Relaxed structures: W2MoO9

In W2MoO9, every Mo atom was replaced by Cr or Re. Each began in the structure of W2MoO9, and the atoms and the lattice relaxed within its symmetry.

W2MoO9 (P4/mmm), unstable to distortion according to a learned potential, relaxed in PBEsol (VASP):
{"group": "P4/mmm", "cell": {"a": 3.803, "c": 11.407}, "sites": [["Mo", "1a", 0, 0, 0], ["O", "1b", 0, 0, 0.5], ["O", "2f", 0, 0.5, 0], ["O", "2g", 0, 0, 0.1661], ["O", "4i", 0, 0.5, 0.3329], ["W", "2g", 0, 0, 0.3329]]}

W2CrO9 (P4/mmm), held on the lattice of W2MoO9, spin-polarized, relaxed in PBEsol (VASP):
{"group": "P4/mmm", "cell": {"a": 3.803, "c": 11.407}, "sites": [["Cr", "1a", 0, 0, 0], ["O", "1b", 0, 0, 0.5], ["O", "2f", 0, 0.5, 0], ["O", "2g", 0, 0, 0.1603], ["O", "4i", 0, 0.5, 0.3293], ["W", "2g", 0, 0, 0.3294]]}
